Relaxed structures: TiNb5Al2C4

In TiNb5Al2C4, one Nb atom in 20 (site 2 of 5) was replaced by Zr or Sn. All runs used one cell of 48 atoms, in which the atoms and the lattice relaxed.

TiNb5Al2C4 (P3m1), relaxed in PBEsol:
{"group": "P3m1", "cell": {"a": 3.103, "c": 18.875}, "sites": [["Al", "1a", 0, 0, 0.2465], ["Al", "1a", 0, 0, 0.7513], ["C", "1b", "1/3", "2/3", 0.5688], ["C", "1b", "1/3", "2/3", 0.9322], ["C", "1c", "2/3", "1/3", 0.073], ["C", "1c", "2/3", "1/3", 0.4292], ["Nb", "1a", 0, 0, 0.0018], ["Nb", "1a", 0, 0, 0.4988], ["Nb", "1b", "1/3", "2/3", 0.3654], ["Nb", "1c", "2/3", "1/3", 0.6331], ["Nb", "1c", "2/3", "1/3", 0.8702], ["Ti", "1b", "1/3", "2/3", 0.1299]]}

TiNb5Al2C4 (P3m1), relaxed in r2SCAN+D3(BJ):
{"group": "P3m1", "cell": {"a": 3.108, "c": 18.914}, "sites": [["Al", "1b", "1/3", "2/3", 0.2488], ["Al", "1b", "1/3", "2/3", 0.7534], ["C", "1a", 0, 0, 0.5708], ["C", "1a", 0, 0, 0.9267], ["C", "1c", "2/3", "1/3", 0.068], ["C", "1c", "2/3", "1/3", 0.4312], ["Nb", "1a", 0, 0, 0.1305], ["Nb", "1a", 0, 0, 0.3662], ["Nb", "1b", "1/3", "2/3", 0.5013], ["Nb", "1b", "1/3", "2/3", 0.9982], ["Nb", "1c", "2/3", "1/3", 0.6354], ["Ti", "1c", "2/3", "1/3", 0.8694]]}

TiNb5Al2C4 (P3m1), relaxed in HSE06:
{"group": "P3m1", "cell": {"a": 3.105, "c": 18.916}, "sites": [["Al", "1b", "1/3", "2/3", 0.2469], ["Al", "1b", "1/3", "2/3", 0.7513], ["C", "1a", 0, 0, 0.073], ["C", "1a", 0, 0, 0.4295], ["C", "1c", "2/3", "1/3", 0.5685], ["C", "1c", "2/3", "1/3", 0.9322], ["Nb", "1a", 0, 0, 0.6331], ["Nb", "1a", 0, 0, 0.8704], ["Nb", "1b", "1/3", "2/3", 0.0014], ["Nb", "1b", "1/3", "2/3", 0.4986], ["Nb", "1c", "2/3", "1/3", 0.3653], ["Ti", "1c", "2/3", "1/3", 0.1297]]}

TiNb5Al2C4 (P3m1), relaxed in HISS:
{"group": "P3m1", "cell": {"a": 3.09, "c": 18.921}, "sites": [["Al", "1a", 0, 0, 0.2467], ["Al", "1a", 0, 0, 0.7513], ["C", "1b", "1/3", "2/3", 0.0732], ["C", "1b", "1/3", "2/3", 0.4299], ["C", "1c", "2/3", "1/3", 0.5679], ["C", "1c", "2/3", "1/3", 0.9325], ["Nb", "1a", 0, 0, 0.0014], ["Nb", "1a", 0, 0, 0.4985], ["Nb", "1b", "1/3", "2/3", 0.6335], ["Nb", "1b", "1/3", "2/3", 0.8706], ["Nb", "1c", "2/3", "1/3", 0.3648], ["Ti", "1c", "2/3", "1/3", 0.1297]]}

Zr substituting for Nb (site 2 of 5) in TiNb5Al2C4 (P3m1), 1 in 20, relaxed in r2SCAN:
{"group": "P3m1", "cell": {"a": 6.266, "c": 19.001}, "sites": [["Al", "1b", "1/3", "2/3", 0.2488], ["Al", "1b", "1/3", "2/3", 0.7522], ["Al", "3d", 0.3337, 0.1668, 0.2487], ["Al", "3d", 0.3436, 0.1718, 0.755], ["C", "1a", 0, 0, 0.0686], ["C", "1a", 0, 0, 0.4302], ["C", "1c", "2/3", "1/3", 0.5701], ["C", "1c", "2/3", "1/3", 0.9282], ["C", "3d", 0.0002, 0.5001, 0.0685], ["C", "3d", 0.1664, 0.3327, 0.9276], ["C", "3d", 0.1687, 0.3374, 0.5691], ["C", "3d", 0.5003, 0.0005, 0.43], ["Nb", "1b", "1/3", "2/3", 0.4997], ["Nb", "1b", "1/3", "2/3", 0.9993], ["Nb", "1c", "2/3", "1/3", 0.1302], ["Nb", "1c", "2/3", "1/3", 0.3665], ["Nb", "3d", 0.0003, 0.5001, 0.6336], ["Nb", "3d", 0.1667, 0.3333, 0.1303], ["Nb", "3d", 0.1668, 0.3336, 0.3661], ["Nb", "3d", 0.3328, 0.1664, 0.9991], ["Nb", "3d", 0.3334, 0.1667, 0.5003], ["Ti", "1a", 0, 0, 0.8698], ["Ti", "3d", 0.0002, 0.5001, 0.8714], ["Zr", "1a", 0, 0, 0.6373]]}

Zr substituting for Nb (site 2 of 5) in TiNb5Al2C4 (P3m1), 1 in 20, relaxed in PBEsol:
{"group": "P3m1", "cell": {"a": 6.229, "c": 18.869}, "sites": [["Al", "1b", "1/3", "2/3", 0.2487], ["Al", "1b", "1/3", "2/3", 0.7525], ["Al", "3d", 0.3335, 0.1668, 0.2487], ["Al", "3d", 0.3426, 0.1713, 0.7552], ["C", "1a", 0, 0, 0.0685], ["C", "1a", 0, 0, 0.4303], ["C", "1c", "2/3", "1/3", 0.5702], ["C", "1c", "2/3", "1/3", 0.9282], ["C", "3d", 0.0001, 0.5001, 0.0683], ["C", "3d", 0.1664, 0.3328, 0.9277], ["C", "3d", 0.1686, 0.3372, 0.5692], ["C", "3d", 0.5002, 0.0004, 0.43], ["Nb", "1b", "1/3", "2/3", 0.4996], ["Nb", "1b", "1/3", "2/3", 0.9991], ["Nb", "1c", "2/3", "1/3", 0.1299], ["Nb", "1c", "2/3", "1/3", 0.3668], ["Nb", "3d", 0.0004, 0.5002, 0.6333], ["Nb", "3d", 0.1667, 0.3334, 0.13], ["Nb", "3d", 0.1668, 0.3336, 0.3664], ["Nb", "3d", 0.3329, 0.1664, 0.999], ["Nb", "3d", 0.3335, 0.1668, 0.5003], ["Ti", "1a", 0, 0, 0.8701], ["Ti", "3d", 0.0003, 0.5001, 0.8716], ["Zr", "1a", 0, 0, 0.637]]}

Zr substituting for Nb (site 2 of 5) in TiNb5Al2C4 (P3m1), 1 in 20, relaxed in r2SCAN+D3(BJ):
{"group": "P3m1", "cell": {"a": 6.238, "c": 18.916}, "sites": [["Al", "1b", "1/3", "2/3", 0.2487], ["Al", "1b", "1/3", "2/3", 0.7525], ["Al", "3d", 0.3337, 0.1669, 0.2487], ["Al", "3d", 0.3431, 0.1716, 0.7551], ["C", "1a", 0, 0, 0.0687], ["C", "1a", 0, 0, 0.4302], ["C", "1c", "2/3", "1/3", 0.5703], ["C", "1c", "2/3", "1/3", 0.928], ["C", "3d", 0.0002, 0.5001, 0.0685], ["C", "3d", 0.1664, 0.3327, 0.9273], ["C", "3d", 0.1687, 0.3373, 0.5693], ["C", "3d", 0.5002, 0.0005, 0.4299], ["Nb", "1b", "1/3", "2/3", 0.4998], ["Nb", "1b", "1/3", "2/3", 0.9991], ["Nb", "1c", "2/3", "1/3", 0.1306], ["Nb", "1c", "2/3", "1/3", 0.3661], ["Nb", "3d", 0.0003, 0.5001, 0.6341], ["Nb", "3d", 0.1667, 0.3334, 0.1307], ["Nb", "3d", 0.1668, 0.3336, 0.3657], ["Nb", "3d", 0.3328, 0.1664, 0.9989], ["Nb", "3d", 0.3334, 0.1667, 0.5004], ["Ti", "1a", 0, 0, 0.8693], ["Ti", "3d", 0.0003, 0.5001, 0.8709], ["Zr", "1a", 0, 0, 0.6378]]}

Zr substituting for Nb (site 2 of 5) in TiNb5Al2C4 (P3m1), 1 in 20, relaxed in HISS:
{"group": "P3m1", "cell": {"a": 6.209, "c": 18.902}, "sites": [["Al", "1b", "1/3", "2/3", 0.2487], ["Al", "1b", "1/3", "2/3", 0.7521], ["Al", "3d", 0.3339, 0.167, 0.2486], ["Al", "3d", 0.3418, 0.1709, 0.7551], ["C", "1a", 0, 0, 0.0682], ["C", "1a", 0, 0, 0.4308], ["C", "1c", "2/3", "1/3", 0.57], ["C", "1c", "2/3", "1/3", 0.928], ["C", "3d", 0.0003, 0.5001, 0.068], ["C", "3d", 0.1664, 0.3328, 0.9274], ["C", "3d", 0.1688, 0.3377, 0.5688], ["C", "3d", 0.5003, 0.0005, 0.4305], ["Nb", "1b", "1/3", "2/3", 0.4997], ["Nb", "1b", "1/3", "2/3", 0.9994], ["Nb", "1c", "2/3", "1/3", 0.1296], ["Nb", "1c", "2/3", "1/3", 0.3669], ["Nb", "3d", 0.0002, 0.5001, 0.6336], ["Nb", "3d", 0.1667, 0.3333, 0.1297], ["Nb", "3d", 0.1668, 0.3336, 0.3664], ["Nb", "3d", 0.3328, 0.1664, 0.9993], ["Nb", "3d", 0.3339, 0.167, 0.5006], ["Ti", "1a", 0, 0, 0.8702], ["Ti", "3d", 0.0002, 0.5001, 0.8717], ["Zr", "1a", 0, 0, 0.6371]]}

Sn substituting for Nb (site 2 of 5) in TiNb5Al2C4 (P3m1), 1 in 20, relaxed in r2SCAN:
{"group": "P3m1", "cell": {"a": 6.252, "c": 19.102}, "sites": [["Al", "1b", "1/3", "2/3", 0.2483], ["Al", "1b", "1/3", "2/3", 0.7512], ["Al", "3d", 0.3355, 0.1678, 0.2482], ["Al", "3d", 0.3631, 0.1816, 0.7584], ["C", "1a", 0, 0, 0.0686], ["C", "1a", 0, 0, 0.4289], ["C", "1c", "2/3", "1/3", 0.5686], ["C", "1c", "2/3", "1/3", 0.9287], ["C", "3d", 0, 0.5, 0.4287], ["C", "3d", 0.0004, 0.5002, 0.0685], ["C", "3d", 0.1662, 0.3324, 0.9283], ["C", "3d", 0.1686, 0.3373, 0.5663], ["Nb", "1b", "1/3", "2/3", 0.4954], ["Nb", "1b", "1/3", "2/3", 0.9995], ["Nb", "1c", "2/3", "1/3", 0.1299], ["Nb", "1c", "2/3", "1/3", 0.3671], ["Nb", "3d", 0.0045, 0.5022, 0.6308], ["Nb", "3d", 0.1666, 0.3333, 0.1304], ["Nb", "3d", 0.1669, 0.3338, 0.3651], ["Nb", "3d", 0.3326, 0.1663, 0.9992], ["Nb", "3d", 0.3332, 0.1666, 0.499], ["Sn", "1a", 0, 0, 0.6591], ["Ti", "1a", 0, 0, 0.87], ["Ti", "3d", 0.0023, 0.5011, 0.8719]]}

Sn substituting for Nb (site 2 of 5) in TiNb5Al2C4 (P3m1), 1 in 20, relaxed in PBEsol:
{"group": "P3m1", "cell": {"a": 6.215, "c": 18.977}, "sites": [["Al", "1b", "1/3", "2/3", 0.2483], ["Al", "1b", "1/3", "2/3", 0.7514], ["Al", "3d", 0.3352, 0.1676, 0.2482], ["Al", "3d", 0.3603, 0.1801, 0.7587], ["C", "1a", 0, 0, 0.0685], ["C", "1a", 0, 0, 0.4288], ["C", "1c", "2/3", "1/3", 0.5686], ["C", "1c", "2/3", "1/3", 0.9286], ["C", "3d", 0.0002, 0.5001, 0.4288], ["C", "3d", 0.0003, 0.5002, 0.0684], ["C", "3d", 0.1663, 0.3325, 0.9284], ["C", "3d", 0.1683, 0.3367, 0.5665], ["Nb", "1b", "1/3", "2/3", 0.496], ["Nb", "1b", "1/3", "2/3", 0.9993], ["Nb", "1c", "2/3", "1/3", 0.1297], ["Nb", "1c", "2/3", "1/3", 0.3674], ["Nb", "3d", 0.0039, 0.5019, 0.6306], ["Nb", "3d", 0.1667, 0.3333, 0.1301], ["Nb", "3d", 0.167, 0.3339, 0.3655], ["Nb", "3d", 0.3327, 0.1663, 0.9991], ["Nb", "3d", 0.3333, 0.1667, 0.4988], ["Sn", "1a", 0, 0, 0.6569], ["Ti", "1a", 0, 0, 0.8706], ["Ti", "3d", 0.0023, 0.5012, 0.8721]]}

Sn substituting for Nb (site 2 of 5) in TiNb5Al2C4 (P3m1), 1 in 20, relaxed in r2SCAN+D3(BJ):
{"group": "P3m1", "cell": {"a": 6.224, "c": 19.011}, "sites": [["Al", "1b", "1/3", "2/3", 0.2483], ["Al", "1b", "1/3", "2/3", 0.7514], ["Al", "3d", 0.3356, 0.1678, 0.2483], ["Al", "3d", 0.3618, 0.1809, 0.7583], ["C", "1a", 0, 0, 0.0686], ["C", "1a", 0, 0, 0.4289], ["C", "1c", "2/3", "1/3", 0.5689], ["C", "1c", "2/3", "1/3", 0.9284], ["C", "3d", 0, 0.5, 0.4288], ["C", "3d", 0.0004, 0.5002, 0.0684], ["C", "3d", 0.1662, 0.3325, 0.928], ["C", "3d", 0.1685, 0.337, 0.5667], ["Nb", "1b", "1/3", "2/3", 0.4958], ["Nb", "1b", "1/3", "2/3", 0.9993], ["Nb", "1c", "2/3", "1/3", 0.1303], ["Nb", "1c", "2/3", "1/3", 0.3668], ["Nb", "3d", 0.0041, 0.502, 0.6315], ["Nb", "3d", 0.1667, 0.3333, 0.1308], ["Nb", "3d", 0.1669, 0.3338, 0.3649], ["Nb", "3d", 0.3326, 0.1663, 0.999], ["Nb", "3d", 0.3332, 0.1666, 0.4991], ["Sn", "1a", 0, 0, 0.6584], ["Ti", "1a", 0, 0, 0.8695], ["Ti", "3d", 0.0022, 0.5011, 0.8714]]}

Sn substituting for Nb (site 2 of 5) in TiNb5Al2C4 (P3m1), 1 in 20, relaxed in HSE06:
{"group": "P3m1", "cell": {"a": 6.22, "c": 19.005}, "sites": [["Al", "1b", "1/3", "2/3", 0.2483], ["Al", "1b", "1/3", "2/3", 0.751], ["Al", "3d", 0.3356, 0.1678, 0.2482], ["Al", "3d", 0.3592, 0.1796, 0.7585], ["C", "1a", 0, 0, 0.0685], ["C", "1a", 0, 0, 0.4291], ["C", "1c", "2/3", "1/3", 0.5685], ["C", "1c", "2/3", "1/3", 0.9285], ["C", "3d", 0.0005, 0.5002, 0.0683], ["C", "3d", 0.1663, 0.3326, 0.9282], ["C", "3d", 0.1689, 0.3378, 0.5662], ["C", "3d", 0.5001, 0.0002, 0.4291], ["Nb", "1b", "1/3", "2/3", 0.4953], ["Nb", "1b", "1/3", "2/3", 0.9997], ["Nb", "1c", "2/3", "1/3", 0.1294], ["Nb", "1c", "2/3", "1/3", 0.3676], ["Nb", "3d", 0.0043, 0.5022, 0.6307], ["Nb", "3d", 0.1666, 0.3333, 0.1299], ["Nb", "3d", 0.167, 0.334, 0.3655], ["Nb", "3d", 0.3327, 0.1663, 0.9995], ["Nb", "3d", 0.3337, 0.1668, 0.499], ["Sn", "1a", 0, 0, 0.6568], ["Ti", "1a", 0, 0, 0.8707], ["Ti", "3d", 0.0023, 0.5012, 0.8723]]}

Sn substituting for Nb (site 2 of 5) in TiNb5Al2C4 (P3m1), 1 in 20, relaxed in HISS:
{"group": "P3m1", "cell": {"a": 6.198, "c": 18.971}, "sites": [["Al", "1b", "1/3", "2/3", 0.2483], ["Al", "1b", "1/3", "2/3", 0.751], ["Al", "3d", 0.3357, 0.1679, 0.2483], ["Al", "3d", 0.3572, 0.1786, 0.7583], ["C", "1a", 0, 0, 0.0682], ["C", "1a", 0, 0, 0.4294], ["C", "1c", "2/3", "1/3", 0.5685], ["C", "1c", "2/3", "1/3", 0.9283], ["C", "3d", 0.0005, 0.5003, 0.0681], ["C", "3d", 0.1664, 0.3327, 0.928], ["C", "3d", 0.169, 0.3381, 0.5663], ["C", "3d", 0.5002, 0.0004, 0.4295], ["Nb", "1b", "1/3", "2/3", 0.4953], ["Nb", "1b", "1/3", "2/3", 0.9997], ["Nb", "1c", "2/3", "1/3", 0.1292], ["Nb", "1c", "2/3", "1/3", 0.3677], ["Nb", "3d", 0.0041, 0.5021, 0.6311], ["Nb", "3d", 0.1666, 0.3333, 0.1298], ["Nb", "3d", 0.167, 0.3341, 0.3656], ["Nb", "3d", 0.3326, 0.1663, 0.9995], ["Nb", "3d", 0.3336, 0.1668, 0.4994], ["Sn", "1a", 0, 0, 0.6555], ["Ti", "1a", 0, 0, 0.8707], ["Ti", "3d", 0.0022, 0.5011, 0.8722]]}
